Relaxed structures: ZrGe

The crystal structure of ZrGe was changed from Fm-3m to zinc blende, Cmcm or NiAs type. The composition was held, and the atoms and the lattice relaxed within each structure's symmetry.

ZrGe (Fm-3m), relaxed in OFR2 (VASP):
{"group": "Fm-3m", "cell": {"a": 5.434}, "sites": [["Ge", "4b", 0, 0, 0.5], ["Zr", "4a", 0, 0, 0]]}

ZrGe (Fm-3m), relaxed in SCAN (VASP):
{"group": "Fm-3m", "cell": {"a": 5.439}, "sites": [["Ge", "4b", 0, 0, 0.5], ["Zr", "4a", 0, 0, 0]]}

ZrGe (F-43m), unstable to distortion according to a learned potential, relaxed in LDA (GPAW):
{"group": "F-43m", "cell": {"a": 5.988}, "sites": [["Ge", "4d", 0.25, 0.25, 0.75], ["Zr", "4a", 0, 0, 0]]}

ZrGe (F-43m), unstable to distortion according to a learned potential, relaxed in OFR2 (VASP):
{"group": "F-43m", "cell": {"a": 6.067}, "sites": [["Ge", "4d", 0.25, 0.25, 0.75], ["Zr", "4a", 0, 0, 0]]}

ZrGe (F-43m), unstable to distortion according to a learned potential, relaxed in SCAN (VASP):
{"group": "F-43m", "cell": {"a": 6.11}, "sites": [["Ge", "4d", 0.25, 0.25, 0.75], ["Zr", "4a", 0, 0, 0]]}

ZrGe (Cmcm), relaxed in OFR2 (VASP):
{"group": "Cmcm", "cell": {"a": 3.803, "b": 10.08, "c": 3.854}, "sites": [["Ge", "4c", 0, 0.4113, 0.75], ["Zr", "4c", 0, 0.1417, 0.75]]}

ZrGe (Cmcm), relaxed in SCAN (VASP):
{"group": "Cmcm", "cell": {"a": 3.796, "b": 10.129, "c": 3.873}, "sites": [["Ge", "4c", 0, 0.4122, 0.75], ["Zr", "4c", 0, 0.1427, 0.75]]}

ZrGe (P63/mmc), relaxed in PBEsol (our DFT code):
{"group": "P6_3/mmc", "cell": {"a": 3.762, "c": 6.787}, "sites": [["Ge", "2c", "1/3", "2/3", 0.25], ["Zr", "2a", 0, 0, 0]]}

ZrGe (P63/mmc), relaxed in LDA (GPAW):
{"group": "P6_3/mmc", "cell": {"a": 3.723, "c": 6.745}, "sites": [["Ge", "2c", "1/3", "2/3", 0.25], ["Zr", "2a", 0, 0, 0]]}

ZrGe (P63/mmc), relaxed in OFR2 (VASP):
{"group": "P6_3/mmc", "cell": {"a": 3.795, "c": 6.751}, "sites": [["Ge", "2c", "1/3", "2/3", 0.25], ["Zr", "2a", 0, 0, 0]]}

ZrGe (P63/mmc), relaxed in SCAN (VASP):
{"group": "P6_3/mmc", "cell": {"a": 3.793, "c": 6.789}, "sites": [["Ge", "2c", "1/3", "2/3", 0.25], ["Zr", "2a", 0, 0, 0]]}
